Relaxed structures: Li2CdPb

In Li2CdPb, every Cd atom was replaced by In, La or Tl. Each began in the structure of Li2CdPb, and the atoms and the lattice relaxed within its symmetry.

Li2CdPb (Fm-3m), relaxed in PBEsol (VASP):
{"group": "Fm-3m", "cell": {"a": 6.753}, "sites": [["Cd", "4a", 0, 0, 0], ["Li", "8c", 0.25, 0.25, 0.25], ["Pb", "4b", 0, 0, 0.5]]}

Li2CdPb (Fm-3m), relaxed in r2SCAN (GPAW):
{"group": "Fm-3m", "cell": {"a": 6.808}, "sites": [["Cd", "4a", 0, 0, 0], ["Li", "8c", 0.25, 0.25, 0.25], ["Pb", "4b", 0, 0, 0.5]]}

Li2InPb (Fm-3m), unstable to distortion according to a learned potential, relaxed in PBEsol (SIESTA):
{"group": "Fm-3m", "cell": {"a": 6.873}, "sites": [["In", "4a", 0, 0, 0], ["Li", "8c", 0.25, 0.25, 0.25], ["Pb", "4b", 0, 0, 0.5]]}

Li2LaPb (Fm-3m), relaxed in PBE (GPAW):
{"group": "Fm-3m", "cell": {"a": 7.131}, "sites": [["La", "4a", 0, 0, 0], ["Li", "8c", 0.25, 0.25, 0.25], ["Pb", "4b", 0, 0, 0.5]]}

Li2LaPb (Fm-3m), relaxed in PBEsol (SIESTA):
{"group": "Fm-3m", "cell": {"a": 7.065}, "sites": [["La", "4a", 0, 0, 0], ["Li", "8c", 0.25, 0.25, 0.25], ["Pb", "4b", 0, 0, 0.5]]}

Li2TlPb (Fm-3m), relaxed in PBE (GPAW):
{"group": "Fm-3m", "cell": {"a": 7.05}, "sites": [["Li", "8c", 0.25, 0.25, 0.25], ["Pb", "4b", 0, 0, 0.5], ["Tl", "4a", 0, 0, 0]]}

Li2TlPb (Fm-3m), relaxed in PBEsol (VASP):
{"group": "Fm-3m", "cell": {"a": 6.94}, "sites": [["Li", "8c", 0.25, 0.25, 0.25], ["Pb", "4b", 0, 0, 0.5], ["Tl", "4a", 0, 0, 0]]}

Li2TlPb (Fm-3m), relaxed in r2SCAN (GPAW):
{"group": "Fm-3m", "cell": {"a": 6.996}, "sites": [["Li", "8c", 0.25, 0.25, 0.25], ["Pb", "4b", 0, 0, 0.5], ["Tl", "4a", 0, 0, 0]]}

Li2TlPb (Fm-3m), held on the lattice of Li2CdPb, relaxed in PBE (GPAW):
{"group": "Fm-3m", "cell": {"a": 6.856}, "sites": [["Li", "8c", 0.25, 0.25, 0.25], ["Pb", "4b", 0, 0, 0.5], ["Tl", "4a", 0, 0, 0]]}

Li2TlPb (Fm-3m), held on the lattice of Li2CdPb, relaxed in PBEsol (SIESTA):
{"group": "Fm-3m", "cell": {"a": 6.737}, "sites": [["Li", "8c", 0.25, 0.25, 0.25], ["Pb", "4b", 0, 0, 0.5], ["Tl", "4a", 0, 0, 0]]}
